Relaxed structures: PtCu

One point defect at a time was put into PtCu: Pt-on-Cu antisite; Pt vacancy; O interstitial. The perfect cell has 32 atoms. Its lattice was held, and the atoms relaxed.

A neutral O interstitial in PtCu (R-3m), 32-atom cell, relaxed in PBE (VASP):
{"group": "R3m", "cell": {"a": 10.935, "c": 12.979}, "sites": [["Cu", "3a", 0, 0, 0.4956], ["Cu", "9b", 0.0839, 0.1678, 0.1664], ["Cu", "9b", 0.1672, 0.3344, 0.8307], ["Cu", "9b", 0.1961, 0.0981, 0.8252], ["Cu", "18c", 0.0867, 0.4176, 0.1627], ["O", "3a", 0, 0, 0.8568], ["Pt", "3a", 0, 0, 0.0138], ["Pt", "9b", 0.0025, 0.5013, 0.9928], ["Pt", "9b", 0.0837, 0.1673, 0.6598], ["Pt", "9b", 0.1668, 0.0834, 0.3303], ["Pt", "18c", 0.0827, 0.4159, 0.6653]]}
